Relaxed structures: GaAlSb2

In GaAlSb2, one Ga atom in 8 was replaced by Zn or Pb. All runs used one cell of 32 atoms, in which the atoms and the lattice relaxed.

Zn substituting for Ga in GaAlSb2 (P-4m2), 1 in 8, relaxed in PBE (VASP):
{"group": "I-42m", "cell": {"a": 12.431, "c": 12.432}, "sites": [["Al", "16j", 0.002, 0.2495, 0.7504], ["Ga", "2b", 0, 0, 0.5], ["Ga", "4c", 0, 0.5, 0], ["Ga", "8i", 0.2492, 0.2492, 0.9978], ["Sb", "8i", 0.1233, 0.1233, 0.8765], ["Sb", "8i", 0.1247, 0.1247, 0.3745], ["Sb", "16j", 0.1247, 0.3742, 0.1244], ["Zn", "2a", 0, 0, 0]]}

Pb substituting for Ga in GaAlSb2 (P-4m2), 1 in 8, relaxed in PBE (VASP):
{"group": "I-42m", "cell": {"a": 12.558, "c": 12.544}, "sites": [["Al", "16j", 0.0004, 0.253, 0.7529], ["Ga", "2a", 0, 0, 0], ["Ga", "4c", 0, 0.5, 0], ["Ga", "8i", 0.2464, 0.2464, 0.0007], ["Pb", "2b", 0, 0, 0.5], ["Sb", "8i", 0.1232, 0.1232, 0.8747], ["Sb", "8i", 0.1367, 0.1367, 0.364], ["Sb", "16j", 0.1236, 0.375, 0.6236]]}
